Relaxed structures: SnGe

In SnGe, every Sn atom was replaced by Si, Ti or Ga. Each began in the structure of SnGe, and the atoms and the lattice relaxed within its symmetry.

GaGe (F-43m), unstable to distortion according to a learned potential, relaxed in PBE (GPAW):
{"group": "F-43m", "cell": {"a": 5.817}, "sites": [["Ga", "4a", 0, 0, 0], ["Ge", "4d", 0.25, 0.25, 0.75]]}

GaGe (F-43m), held on the lattice of SnGe, relaxed in PBE (GPAW):
{"group": "F-43m", "cell": {"a": 6.206}, "sites": [["Ga", "4a", 0, 0, 0], ["Ge", "4d", 0.25, 0.25, 0.75]]}
